Crystal record: LiAlTe2 (I4/mcm)

This crystal was modelled from KAlTe2 (I4/mcm) by replacing K by Li.

Structure relaxed by r2SCAN in the program VASP. Also run on that structure: G0W0@r2SCAN (VASP). Relaxed separately: PBEsol (Quantum ESPRESSO) and the machine-learned potential PET-MAD-S 1.6.

Computing times, on virtual CPUs of a shared Intel Xeon server
Method | k-points | One run
r2SCAN (VASP) | 5×5×5 | not given
PBEsol (Quantum ESPRESSO) | 5×5×5 | 2 min on 1 CPU
B3PW91 (VASP) | 3×3×3 | not given
HSE06 (VASP) | 3×3×3 | not given
G0W0@r2SCAN (VASP) | 2×2×2 | not given
evGW@r2SCAN (VASP) | 2×2×2 | not given
PET-MAD-S 1.6 | n/a | under 1 s on 1 CPU
One run is the wall time to compute the 8-atom cell from scratch, at fixed geometry with those k-points, plus any analysis of its bands, orbitals and charges, which differs between methods.

A machine-learned potential finds that this structure, once disturbed, distorts and gains at least 81 meV per atom. The G0W0@r2SCAN k-mesh misses a band edge, which was reached by a step of 0.28 eV along the r2SCAN bands. Spin-orbit coupling is left out of the properties listed below, though the crystal holds Te.

The crystal is tetragonal, I4/mcm (No. 140), with a = 8.067 Å, c = 6.774 Å. Its sites are Al 4b (0, 1/2, 1/4); Li 4a (0, 0, 1/4); Te 8h (0.177, 0.323, 0). Al has 4 Te at 2.64 Å.

At 0 K, SG4 in the program VASP finds a vibration that is very soft or unstable.

Property | Method and value
Band gap (eV) | r2SCAN gives 1.62, G0W0@r2SCAN gives 2.19, PBEsol gives 1.04
Formation energy (eV/atom) | r2SCAN gives −0.724, PBEsol gives −0.588, PET-MAD-S 1.6 gives −0.728
Volume per atom (Å³) | r2SCAN gives 27.55, PBEsol gives 25.79, PET-MAD-S 1.6 gives 27.38
Harmonic-mean electron mass (m_e) | r2SCAN gives 0.311
Highest TO phonon at Γ (cm⁻¹) | PET-MAD-S 1.6 gives 353

In r2SCAN the valence edge is mainly Te p; the conduction edge is mainly Al s and Te p. evGW@r2SCAN tends to overestimate gaps. The self-consistent evGW@r2SCAN in the program VASP gives a band gap of 2.27 eV.

A sample of this composition has been made, with a cell that fits I-42d (quoted by Benkhedim et al., 2022).